Crystal record: Zr3MnO8 (Fmm2)

The starting structure is that of Hf3GeO8 (I-42m), with Ge replaced by Mn, and Hf replaced by Zr.

Method
VASP relaxed the atoms and the lattice in PBE+U, with PBE PAW potentials (O, Mn_pv, Zr_sv), a 520 eV cutoff, Gaussian smearing of 0.05 eV, U = 3.9 eV on Mn d and 4×4×3 k-points along the computed cell's own vectors. r2SCAN was run once at that geometry, with no U, from the same starting spins. The spins are collinear and spin–orbit coupling is left out, so no moment has an orbital part. An atom's moment is the part within a sphere round it, so the atoms' moments needn't add up to the cell's. In a test, such moments on V to Ni lay typically 0.2 to 0.4 μB from measured ordered moments. In a test, a search of spin orders like the one below ended with antiparallel spins for three in four known antiferromagnets, and with parallel ones for seven in eight ferromagnets.

Computing times, on virtual CPUs of a shared Intel Xeon server
Method | k-points | Work | Runs | Total CPU time
PBE+U (VASP) | 4×4×3 | 1 cell of 24 atoms, relaxed | 17 | 4.8 h
r2SCAN (VASP) | 4×4×3 | 1 cell of 24 atoms, fixed geometry | 1 | 48 min
A total includes any relaxation, mostly from another method's geometry, and further runs for band edges, spin states, other properties or references, whose cells and meshes can differ.

A machine-learned potential finds that the relaxed structure, once disturbed, distorts and gains about 64 meV per atom or more. The PBE+U formation energy is against the pure elements, each relaxed by the same method but with no U on Mn. It includes the fitted corrections of Wang et al. (2021) that the Materials Project uses: −0.687 eV for each O and −1.668 eV for each Mn. In a test on known compounds, such values lay typically 0.05 eV per atom from measured enthalpies, and over 0.18 in one case of ten. It doesn't show whether the crystal is stable against other compounds.

Structure
The crystal is orthorhombic (Fmm2). Its 24-atom cell in fractional coordinates:
a, b, c = 6.442, 6.442, 6.796 Å; α, β, γ = 90°, 90°, 71.68°
O 0.5269 0.1487 0
O 0.1487 0.5269 0
O 0.6536 0.6536 0.2466
O 0.1536 0.1536 0.2534
O 0.3355 0.841 0
O 0.841 0.3355 0
O 0.9118 0.9118 0.2021
O 0.4118 0.4118 0.2979
O 0.0269 0.6487 0.5
O 0.6487 0.0269 0.5
O 0.1536 0.1536 0.7466
O 0.6536 0.6536 0.7534
O 0.8355 0.341 0.5
O 0.341 0.8355 0.5
O 0.4118 0.4118 0.7021
O 0.9118 0.9118 0.7979
Mn 0.0348 0.0348 0
Mn 0.5348 0.5348 0.5
Zr 0.9948 0.4948 0.25
Zr 0.4948 0.9948 0.25
Zr 0.4928 0.4928 0
Zr 0.4948 0.9948 0.75
Zr 0.9948 0.4948 0.75
Zr 0.9928 0.9928 0.5

Spin moments in μB, in the same order of atoms:
PBE+U: 0.01 0.01 0.03 −0.03 −0.03 −0.03 −0.06 0.06 −0.01 −0.01 −0.03 0.03 0.03 0.03 0.06 −0.06 3.20 −3.20 0.00 0.00 0.00 0.00 0.00 0.00
r2SCAN: 0.00 0.00 0.01 −0.01 0.00 0.00 −0.01 0.01 0.00 0.00 −0.01 0.01 0.00 0.00 0.01 −0.01 2.93 −2.92 0.00 0.00 0.00 0.00 0.00 0.00

Results
Property | Method and value
Net spin moment of the 24-atom cell | PBE+U gives 0.00 μB, r2SCAN gives 0.00 μB
Formation energy | PBE+U gives −3.313 eV/atom
Volume | PBE+U gives 11.16 Å³ per atom

In PBE+U the state given has antiparallel spins that cancel, and a gap at the computed k-points. Its spins started with sizes of 5 μB on Mn. The cell was doubled to hold this order. The crystal was first relaxed from a start with parallel spins, and two other patterns of signs were then tried at that geometry. The lower lay 51 meV per atom of Mn below the first state, so it was relaxed in its turn and is the one given. The first had parallel spins, with a net moment of 6.00 μB for this cell. An order that wasn't tried may lie lower. The relaxation kept the symmetry of the atoms and their starting spins. Any distortions of under 0.02 Å were then averaged out. The crystal started in the space group I-42m and ended in Fmm2. That change may belong to this one state at 0 K, and need not be seen in a sample.